Relaxed structures: Sr2Pd3Ge

In Sr2Pd3Ge, every Pd atom was replaced by Cu, Zn or Ir. Each began in the structure of Sr2Pd3Ge, and the atoms and the lattice relaxed within its symmetry.

Sr2Pd3Ge (R-3m), relaxed in optB88-vdW (SIESTA):
{"group": "R-3m", "cell": {"a": 5.775, "c": 12.95}, "sites": [["Ge", "3a", 0, 0, 0], ["Pd", "9d", 0, 0.5, 0.5], ["Sr", "6c", 0, 0, 0.3734]]}

Sr2Cu3Ge (R-3m), unstable to distortion according to a learned potential, relaxed in r2SCAN (our DFT code):
{"group": "R-3m", "cell": {"a": 5.565, "c": 13.254}, "sites": [["Cu", "9d", 0, 0.5, 0.5], ["Ge", "3a", 0, 0, 0], ["Sr", "6c", 0, 0, 0.3742]]}

Sr2Cu3Ge (R-3m), unstable to distortion according to a learned potential, relaxed in optB88-vdW (SIESTA):
{"group": "R-3m", "cell": {"a": 5.564, "c": 13.555}, "sites": [["Cu", "9d", 0, 0.5, 0.5], ["Ge", "3a", 0, 0, 0], ["Sr", "6c", 0, 0, 0.3746]]}

Sr2Zn3Ge (R-3m), relaxed in r2SCAN (our DFT code):
{"group": "R-3m", "cell": {"a": 5.607, "c": 14.543}, "sites": [["Ge", "3a", 0, 0, 0], ["Sr", "6c", 0, 0, 0.3728], ["Zn", "9d", 0, 0.5, 0.5]]}

Sr2Zn3Ge (R-3m), relaxed in optB88-vdW (SIESTA):
{"group": "R-3m", "cell": {"a": 5.584, "c": 14.704}, "sites": [["Ge", "3a", 0, 0, 0], ["Sr", "6c", 0, 0, 0.3728], ["Zn", "9d", 0, 0.5, 0.5]]}

Sr2Ir3Ge (R-3m), unstable to distortion according to a learned potential, relaxed in r2SCAN (our DFT code):
{"group": "R-3m", "cell": {"a": 5.624, "c": 12.518}, "sites": [["Ge", "3a", 0, 0, 0], ["Ir", "9d", 0, 0.5, 0.5], ["Sr", "6c", 0, 0, 0.3755]]}

Sr2Ir3Ge (R-3m), unstable to distortion according to a learned potential, relaxed in optB88-vdW (SIESTA):
{"group": "R-3m", "cell": {"a": 5.653, "c": 12.732}, "sites": [["Ge", "3a", 0, 0, 0], ["Ir", "9d", 0, 0.5, 0.5], ["Sr", "6c", 0, 0, 0.3759]]}

Sr2Cu3Ge (R-3m), held on the lattice of Sr2Pd3Ge, relaxed in PBEsol (our DFT code):
{"group": "R-3m", "cell": {"a": 5.695, "c": 12.628}, "sites": [["Cu", "9d", 0, 0.5, 0.5], ["Ge", "3a", 0, 0, 0], ["Sr", "6c", 0, 0, 0.3723]]}

Sr2Cu3Ge (R-3m), held on the lattice of Sr2Pd3Ge, relaxed in r2SCAN (our DFT code):
{"group": "R-3m", "cell": {"a": 5.759, "c": 12.75}, "sites": [["Cu", "9d", 0, 0.5, 0.5], ["Ge", "3a", 0, 0, 0], ["Sr", "6c", 0, 0, 0.372]]}

Sr2Cu3Ge (R-3m), held on the lattice of Sr2Pd3Ge, relaxed in optB88-vdW (SIESTA):
{"group": "R-3m", "cell": {"a": 5.775, "c": 12.95}, "sites": [["Cu", "9d", 0, 0.5, 0.5], ["Ge", "3a", 0, 0, 0], ["Sr", "6c", 0, 0, 0.3721]]}
